Relaxed structures: Y2CS

In Y2CS, a fraction x of the S atoms was replaced by Se. Every composition used one cell of 12 atoms with 3 of these sites, and the atoms and the lattice relaxed.

Y2CS (R-3m), relaxed in vdW-DF3-opt1 (Quantum ESPRESSO):
{"group": "R-3m", "cell": {"a": 3.685, "c": 18.862}, "sites": [["C", "3a", 0, 0, 0], ["S", "3b", 0, 0, 0.5], ["Y", "6c", 0, 0, 0.2624]]}

Y2CS (R-3m), relaxed in HISS (our DFT code):
{"group": "R-3m", "cell": {"a": 3.707, "c": 19.029}, "sites": [["C", "3a", 0, 0, 0], ["S", "3b", 0, 0, 0.5], ["Y", "6c", 0, 0, 0.2634]]}

Y2CS (R-3m), relaxed in rev-vdW-DF2 (CP2K):
{"group": "R-3m", "cell": {"a": 3.696, "c": 18.935}, "sites": [["C", "3a", 0, 0, 0], ["S", "3b", 0, 0, 0.5], ["Y", "6c", 0, 0, 0.2624]]}

Y6C3SeS2 (C2/m), relaxed in PBEsol (our DFT code):
{"group": "C2/m", "cell": {"a": 6.399, "b": 11.083, "c": 6.692, "beta": 108.57}, "sites": [["C", "2b", 0, 0.5, 0], ["C", "4g", 0, 0.167, 0], ["S", "4h", 0, 0.3336, 0.5], ["Se", "2c", 0, 0, 0.5], ["Y", "4i", 0.2409, 0, 0.2087], ["Y", "8j", 0.2345, 0.3309, 0.2108]]}

Y6C3SeS2 (C2/m), relaxed in vdW-DF3-opt1 (Quantum ESPRESSO):
{"group": "C2/m", "cell": {"a": 6.413, "b": 11.107, "c": 6.709, "beta": 108.57}, "sites": [["C", "2b", 0, 0.5, 0], ["C", "4g", 0, 0.167, 0], ["S", "4h", 0, 0.3336, 0.5], ["Se", "2c", 0, 0, 0.5], ["Y", "4i", 0.2407, 0, 0.2083], ["Y", "8j", 0.2343, 0.3309, 0.2104]]}

Y6C3SeS2 (C2/m), relaxed in HSE06 (our DFT code):
{"group": "C2/m", "cell": {"a": 6.455, "b": 11.18, "c": 6.765, "beta": 108.53}, "sites": [["C", "2b", 0, 0.5, 0], ["C", "4g", 0, 0.1673, 0], ["S", "4h", 0, 0.3336, 0.5], ["Se", "2c", 0, 0, 0.5], ["Y", "4i", 0.2398, 0, 0.2061], ["Y", "8j", 0.2337, 0.331, 0.2084]]}

Y6C3SeS2 (C2/m), relaxed in HISS (our DFT code):
{"group": "C2/m", "cell": {"a": 6.452, "b": 11.174, "c": 6.762, "beta": 108.53}, "sites": [["C", "2b", 0, 0.5, 0], ["C", "4g", 0, 0.1673, 0], ["S", "4h", 0, 0.3336, 0.5], ["Se", "2c", 0, 0, 0.5], ["Y", "4i", 0.2396, 0, 0.2054], ["Y", "8j", 0.2335, 0.331, 0.2078]]}

Y6C3SeS2 (C2/m), relaxed in rev-vdW-DF2 (CP2K):
{"group": "C2/m", "cell": {"a": 6.436, "b": 11.146, "c": 6.738, "beta": 108.55}, "sites": [["C", "2b", 0, 0.5, 0], ["C", "4g", 0, 0.1671, 0], ["S", "4h", 0, 0.3336, 0.5], ["Se", "2c", 0, 0, 0.5], ["Y", "4i", 0.2409, 0, 0.2079], ["Y", "8j", 0.2341, 0.3308, 0.2103]]}

Y6C3Se2S (C2/m), relaxed in PBEsol (our DFT code):
{"group": "C2/m", "cell": {"a": 6.426, "b": 11.13, "c": 6.765, "beta": 108.44}, "sites": [["C", "2a", 0, 0, 0], ["C", "4g", 0, 0.3338, 0], ["S", "2d", 0, 0.5, 0.5], ["Se", "4h", 0, 0.1671, 0.5], ["Y", "4i", 0.2315, 0.5, 0.2086], ["Y", "8j", 0.2376, 0.1644, 0.2063]]}

Y6C3Se2S (C2/m), relaxed in vdW-DF3-opt1 (Quantum ESPRESSO):
{"group": "C2/m", "cell": {"a": 6.441, "b": 11.154, "c": 6.782, "beta": 108.44}, "sites": [["C", "2a", 0, 0, 0], ["C", "4g", 0, 0.3338, 0], ["S", "2d", 0, 0.5, 0.5], ["Se", "4h", 0, 0.1671, 0.5], ["Y", "4i", 0.2313, 0.5, 0.2082], ["Y", "8j", 0.2375, 0.1643, 0.2059]]}

Y6C3Se2S (C2/m), relaxed in HSE06 (our DFT code):
{"group": "C2/m", "cell": {"a": 6.484, "b": 11.229, "c": 6.835, "beta": 108.41}, "sites": [["C", "2a", 0, 0, 0], ["C", "4g", 0, 0.3341, 0], ["S", "2d", 0, 0.5, 0.5], ["Se", "4h", 0, 0.1671, 0.5], ["Y", "4i", 0.2308, 0.5, 0.2065], ["Y", "8j", 0.2368, 0.1644, 0.204]]}

Y6C3Se2S (C2/m), relaxed in HISS (our DFT code):
{"group": "C2/m", "cell": {"a": 6.481, "b": 11.224, "c": 6.831, "beta": 108.42}, "sites": [["C", "2a", 0, 0, 0], ["C", "4g", 0, 0.3341, 0], ["S", "2d", 0, 0.5, 0.5], ["Se", "4h", 0, 0.1671, 0.5], ["Y", "4i", 0.2307, 0.5, 0.206], ["Y", "8j", 0.2366, 0.1644, 0.2034]]}

Y6C3Se2S (C2/m), relaxed in rev-vdW-DF2 (CP2K):
{"group": "C2/m", "cell": {"a": 6.467, "b": 11.2, "c": 6.815, "beta": 108.42}, "sites": [["C", "2a", 0, 0, 0], ["C", "4g", 0, 0.3339, 0], ["S", "2d", 0, 0.5, 0.5], ["Se", "4h", 0, 0.1671, 0.5], ["Y", "4i", 0.231, 0.5, 0.208], ["Y", "8j", 0.2374, 0.1642, 0.2054]]}

Y2CSe (R-3m), relaxed in r2SCAN+D3(BJ)-ATM+SOC (our DFT code):
{"group": "R-3m", "cell": {"a": 3.757, "c": 19.634}, "sites": [["C", "3a", 0, 0, 0], ["Se", "3b", 0, 0, 0.5], ["Y", "6c", 0, 0, 0.2657]]}

Y2CSe (R-3m), relaxed in HISS (our DFT code):
{"group": "R-3m", "cell": {"a": 3.756, "c": 19.656}, "sites": [["C", "3a", 0, 0, 0], ["Se", "3b", 0, 0, 0.5], ["Y", "6c", 0, 0, 0.2661]]}

Y2CSe (R-3m), relaxed in rev-vdW-DF2 (CP2K):
{"group": "R-3m", "cell": {"a": 3.749, "c": 19.634}, "sites": [["C", "3a", 0, 0, 0], ["Se", "3b", 0, 0, 0.5], ["Y", "6c", 0, 0, 0.2656]]}
